Relaxed structures: Sr5MgIn4

Films of Sr5MgIn4 with (110) faces were cut to different thicknesses. Each has the bulk's composition, and bare surfaces. The in-plane lattice was held at the bulk's, and all atoms relaxed.

Sr5MgIn4 (P4/mmm), relaxed in PBEsol:
{"group": "P4/mmm", "cell": {"a": 4.044, "c": 19.935}, "sites": [["In", "2h", 0.5, 0.5, 0.099], ["In", "2h", 0.5, 0.5, 0.2945], ["Mg", "1d", 0.5, 0.5, 0.5], ["Sr", "1a", 0, 0, 0], ["Sr", "2g", 0, 0, 0.1967], ["Sr", "2g", 0, 0, 0.3916]]}

Sr5MgIn4 (P4/mmm), relaxed in r2SCAN+D4:
{"group": "P4/mmm", "cell": {"a": 4.1, "c": 20.053}, "sites": [["In", "2h", 0.5, 0.5, 0.0993], ["In", "2h", 0.5, 0.5, 0.2944], ["Mg", "1d", 0.5, 0.5, 0.5], ["Sr", "1a", 0, 0, 0], ["Sr", "2g", 0, 0, 0.1966], ["Sr", "2g", 0, 0, 0.3918]]}

The (110) surface of Sr5MgIn4 (P4/mmm), 5.7 Å film, relaxed in r2SCAN:
20
Lattice="20.132 0 0 0 5.8147 0 0 0 15.8595" pbc="T T F"
Sr 0 2.907 6.149
Sr 7.975 2.907 6.053
Sr 12.157 2.907 6.053
Sr 4 2.907 6.45
Sr 16.132 2.907 6.45
In 1.81 0 6.745
In 18.322 0 6.745
In 6.319 0 6.82
In 13.813 0 6.82
Mg 10.066 0 7.057
Mg 10.066 2.907 8.803
In 6.319 2.907 9.039
In 13.813 2.907 9.039
In 1.81 2.907 9.114
In 18.322 2.907 9.114
Sr 4 0 9.409
Sr 16.132 0 9.409
Sr 0 0 9.711
Sr 7.975 0 9.807
Sr 12.157 0 9.807

The (110) surface of Sr5MgIn4 (P4/mmm), 5.7 Å film, relaxed in PBEsol:
20
Lattice="19.937 0 0 0 5.7191 0 0 0 15.8595" pbc="T T F"
Sr 3.905 2.86 5.966
Sr 16.032 2.86 5.966
Sr 7.753 2.86 6.383
Sr 12.184 2.86 6.383
Sr 0 2.86 6.488
In 2.263 0 6.841
In 17.674 0 6.841
In 5.622 0 6.856
Mg 9.969 0 6.92
In 14.315 0 6.856
Mg 9.969 2.86 8.94
In 2.263 2.86 9.019
In 5.622 2.86 9.004
In 14.315 2.86 9.004
In 17.674 2.86 9.019
Sr 0 0 9.372
Sr 7.753 0 9.476
Sr 12.184 0 9.476
Sr 3.905 0 9.894
Sr 16.032 0 9.894

The (110) surface of Sr5MgIn4 (P4/mmm), 8.6 Å film, relaxed in r2SCAN:
30
Lattice="20.132 0 0 0 5.8147 0 0 0 18.719" pbc="T T F"
Sr 0 2.907 6.427
Sr 3.939 2.907 6.436
Sr 7.853 2.907 6.423
Sr 12.279 2.907 6.423
Sr 16.193 2.907 6.436
In 2.033 0 6.503
In 5.855 0 6.502
In 14.277 0 6.502
In 18.099 0 6.503
Mg 10.066 0 6.741
Sr 0 0 9.359
Sr 3.934 0 9.359
Sr 7.827 0 9.359
Sr 12.305 0 9.359
Sr 16.198 0 9.359
In 1.965 2.907 9.359
In 5.932 2.907 9.359
Mg 10.066 2.907 9.359
In 14.2 2.907 9.359
In 18.167 2.907 9.359
Mg 10.066 0 11.978
In 2.033 0 12.216
In 5.855 0 12.217
In 14.277 0 12.217
In 18.099 0 12.216
Sr 0 2.907 12.292
Sr 3.939 2.907 12.283
Sr 7.853 2.907 12.296
Sr 12.279 2.907 12.296
Sr 16.193 2.907 12.283

The (110) surface of Sr5MgIn4 (P4/mmm), 8.6 Å film, relaxed in PBEsol:
30
Lattice="19.937 0 0 0 5.7191 0 0 0 18.719" pbc="T T F"
Sr 0 2.86 6.471
Sr 3.899 2.86 6.458
Sr 7.782 2.86 6.467
Sr 12.155 2.86 6.467
Sr 16.038 2.86 6.458
In 2.001 0 6.578
In 5.811 0 6.575
In 14.126 0 6.575
In 17.936 0 6.578
Mg 9.969 0 6.762
Sr 0 0 9.359
Sr 3.901 0 9.359
Sr 7.769 0 9.359
Sr 12.168 0 9.359
Sr 16.036 0 9.359
In 1.96 2.86 9.359
In 5.862 2.86 9.359
Mg 9.969 2.86 9.359
In 14.075 2.86 9.359
In 17.977 2.86 9.359
Mg 9.969 0 11.957
In 2.001 0 12.141
In 5.811 0 12.144
In 14.126 0 12.144
In 17.936 0 12.141
Sr 0 2.86 12.248
Sr 3.899 2.86 12.261
Sr 7.782 2.86 12.252
Sr 12.155 2.86 12.252
Sr 16.038 2.86 12.261

The (110) surface of Sr5MgIn4 (P4/mmm), 11.4 Å film, relaxed in r2SCAN:
40
Lattice="20.132 0 0 0 5.8147 0 0 0 21.5784" pbc="T T F"
Sr 0 2.907 6.197
Sr 3.963 2.907 6.317
Sr 7.926 2.907 6.269
Sr 12.206 2.907 6.269
Sr 16.169 2.907 6.317
In 2.106 0 6.606
In 18.026 0 6.606
In 5.909 0 6.684
In 14.223 0 6.684
Mg 10.066 0 6.773
Mg 10.066 2.907 9.041
In 1.93 2.907 9.071
In 6.017 2.907 9.076
In 14.115 2.907 9.076
In 18.202 2.907 9.071
Sr 0 0 9.462
Sr 3.957 0 9.536
Sr 7.927 0 9.476
Sr 12.205 0 9.476
Sr 16.175 0 9.536
Sr 3.957 2.907 12.042
Sr 16.175 2.907 12.042
Sr 0 2.907 12.116
Sr 7.927 2.907 12.102
Sr 12.205 2.907 12.102
In 1.93 0 12.508
In 6.017 0 12.502
Mg 10.066 0 12.537
In 14.115 0 12.502
In 18.202 0 12.508
Mg 10.066 2.907 14.805
In 5.909 2.907 14.894
In 14.223 2.907 14.894
In 2.106 2.907 14.973
In 18.026 2.907 14.973
Sr 3.963 0 15.261
Sr 7.926 0 15.309
Sr 12.206 0 15.309
Sr 16.169 0 15.261
Sr 0 0 15.381

The (110) surface of Sr5MgIn4 (P4/mmm), 11.4 Å film, relaxed in PBEsol:
40
Lattice="19.937 0 0 0 5.7191 0 0 0 21.5784" pbc="T T F"
Sr 0 2.86 6.262
Sr 3.92 2.86 6.298
Sr 16.017 2.86 6.298
Sr 7.84 2.86 6.355
Sr 12.097 2.86 6.355
In 2.049 0 6.698
In 5.85 0 6.743
In 14.087 0 6.743
In 17.888 0 6.698
Mg 9.969 0 6.86
In 1.947 2.86 9.06
In 5.897 2.86 9.085
Mg 9.969 2.86 9.113
In 14.04 2.86 9.085
In 17.99 2.86 9.06
Sr 0 0 9.517
Sr 7.817 0 9.499
Sr 12.12 0 9.499
Sr 3.908 0 9.556
Sr 16.029 0 9.556
Sr 3.908 2.86 12.022
Sr 16.029 2.86 12.022
Sr 0 2.86 12.062
Sr 7.817 2.86 12.08
Sr 12.12 2.86 12.08
In 1.947 0 12.518
In 5.897 0 12.493
Mg 9.969 0 12.466
In 14.04 0 12.493
In 17.99 0 12.518
Mg 9.969 2.86 14.718
In 5.85 2.86 14.835
In 14.087 2.86 14.835
In 2.049 2.86 14.881
In 17.888 2.86 14.881
Sr 7.84 0 15.223
Sr 12.097 0 15.223
Sr 0 0 15.316
Sr 3.92 0 15.281
Sr 16.017 0 15.281

The (110) surface of Sr5MgIn4 (P4/mmm), 11.4 Å film, relaxed in r2SCAN+D4:
40
Lattice="20.0515 0 0 0 5.7981 0 0 0 21.5784" pbc="T T F"
Sr 0 2.899 6.195
Sr 3.948 2.899 6.317
Sr 7.897 2.899 6.261
Sr 12.154 2.899 6.261
Sr 16.104 2.899 6.317
In 2.1 0 6.624
In 17.952 0 6.624
In 5.885 0 6.7
In 14.167 0 6.7
Mg 10.026 0 6.778
Mg 10.026 2.899 9.033
In 1.921 2.899 9.068
In 5.998 2.899 9.072
In 14.053 2.899 9.072
In 18.131 2.899 9.068
Sr 0 0 9.471
Sr 3.943 0 9.547
Sr 7.901 0 9.484
Sr 12.15 0 9.484
Sr 16.108 0 9.547
Sr 3.943 2.899 12.032
Sr 16.108 2.899 12.032
Sr 0 2.899 12.107
Sr 7.901 2.899 12.094
Sr 12.15 2.899 12.094
In 1.921 0 12.51
In 5.998 0 12.507
Mg 10.026 0 12.545
In 14.053 0 12.507
In 18.131 0 12.51
Mg 10.026 2.899 14.801
In 5.885 2.899 14.878
In 14.167 2.899 14.878
In 2.1 2.899 14.955
In 17.952 2.899 14.955
Sr 3.948 0 15.262
Sr 7.897 0 15.318
Sr 12.154 0 15.318
Sr 16.104 0 15.262
Sr 0 0 15.384
